Relaxed structures: CoPt

Films of CoPt with (10-10) faces were cut to different thicknesses. Each has the bulk's composition, and bare surfaces. Indices refer to the conventional cell of the ordered crystal (R-3m). On the cubic axes of the simpler crystal in which Co and Pt aren't told apart, (10-10) is of the type {211}. The in-plane lattice was held at the bulk's, and all atoms relaxed.

The (10-10) surface of CoPt (R-3m), 3.9 Å film, spin-polarized, relaxed in PBE (VASP):
10
Lattice="2.6997 0 0 0 12.9333 0 0 0 16.1173" pbc="T T F"
Pt 0 8.256 6.779
Pt 1.35 4.109 6.918
Co 0 1.923 7.027
Co 1.35 10.41 7.228
Pt 1.35 0 8.059
Co 1.35 6.467 8.059
Co 1.35 2.524 8.89
Co 0 11.011 9.091
Pt 1.35 8.824 9.199
Pt 0 4.677 9.338

The (10-10) surface of CoPt (R-3m), 4.7 Å film, spin-polarized, relaxed in PBE (VASP):
12
Lattice="2.6997 0 0 0 12.9333 0 0 0 16.8967" pbc="T T F"
Pt 1.35 4.307 6.697
Co 1.35 10.677 6.747
Pt 0 8.582 7.248
Co 0 2.22 7.446
Pt 1.35 0.019 7.758
Co 1.35 6.442 8.142
Co 0 10.803 8.754
Pt 0 4.292 9.138
Co 1.35 2.091 9.451
Pt 1.35 8.662 9.649
Co 0 6.568 10.149
Pt 0 0.004 10.199

The (10-10) surface of CoPt (R-3m), 5.5 Å film, spin-polarized, relaxed in PBE (VASP):
14
Lattice="2.6997 0 0 0 12.9333 0 0 0 17.676" pbc="T T F"
Pt 1.35 4.167 6.507
Co 1.35 10.659 6.805
Pt 0 8.581 7.381
Co 0 2.134 7.457
Pt 1.35 12.928 7.838
Co 1.35 6.463 8.128
Pt 0 4.311 8.838
Co 0 10.778 8.838
Co 1.35 2.159 9.548
Pt 1.35 8.628 9.838
Co 0 6.488 10.219
Pt 0 0.042 10.295
Co 1.35 10.896 10.871
Pt 1.35 4.455 11.169

The (10-10) surface of CoPt (R-3m), 6.2 Å film, spin-polarized, relaxed in PBE (VASP):
16
Lattice="2.6997 0 0 0 12.9333 0 0 0 18.4553" pbc="T T F"
Pt 1.35 4.168 6.682
Pt 0 8.096 6.965
Co 1.35 10.28 7.275
Co 0 2.096 7.391
Pt 1.35 12.85 7.506
Co 1.35 6.258 8.227
Co 0 11.219 9.044
Pt 0 4.172 9.094
Co 1.35 1.715 9.412
Pt 1.35 8.761 9.361
Co 0 6.675 10.228
Pt 0 0.083 10.949
Co 1.35 10.837 11.065
Co 0 2.654 11.18
Pt 1.35 4.837 11.49
Pt 0 8.765 11.773
